Computed properties of Sr2HgGa2O6 (R-3m)

Sr2HgGa2O6 was derived from Ba2HgB2O6 (R-3m; itself made from Ba2MgB2O6 by substitution) by replacing B by Ga, then replacing Ba by Sr.

We optimised the atoms and lattice with plane-wave PBEsol in VASP, keeping the symmetry. We then ran the hybrid HSE06@PBE (GPAW) on the result. For comparison we relaxed it with the machine-learned potential MACE-MPA-0.

Computing times, on virtual CPUs of a shared server
Method | k-points | One run
PBEsol (VASP) | 6×6×6 | not given
HSE06@PBE (GPAW) | 3×3×3 | 3 min on 4 CPUs
MACE-MPA-0 | n/a | under 1 s on 1 CPU
One run is the wall time to compute the 11-atom cell from scratch, at fixed geometry with those k-points, plus any analysis of its bands, orbitals and charges, which differs between methods.

A machine-learned potential finds that this structure, once disturbed, distorts and gains at least 256 meV per atom. Spin-orbit coupling is left out of the properties listed below, though the crystal holds Hg.

The crystal is trigonal (R-3m). Its primitive cell in fractional coordinates:
a, b, c = 6.929, 6.929, 6.929 Å; α, β, γ = 49.99°, 49.99°, 49.99°
Ga 0.5778 0.5778 0.5778
Ga 0.4222 0.4222 0.4222
O 0.2539 0.777 0.2539
O 0.777 0.2539 0.2539
O 0.2539 0.2539 0.777
O 0.7461 0.7461 0.223
O 0.223 0.7461 0.7461
O 0.7461 0.223 0.7461
Sr 0.1985 0.1985 0.1985
Sr 0.8015 0.8015 0.8015
Hg 0 0 0

Sr has 3 O at 2.48 Å; Ga has 3 O at 1.77 Å; Hg has 6 O at 2.36 Å.

Band gap (eV): PBEsol gives 0.60, HSE06@PBE gives 2.09
Formation energy (eV/atom): PBEsol gives −1.749, MACE-MPA-0 gives −1.822
Volume per atom (Å³): PBEsol gives 16.33, MACE-MPA-0 gives 17.16
Harmonic-mean electron mass (m_e): PBEsol gives 0.209

In PBEsol the gap is direct; the valence edge is mainly O p.

At 0 K, MACE-MPA-0 finds it unstable, with imaginary vibration at the zone centre (down to 184i cm⁻¹).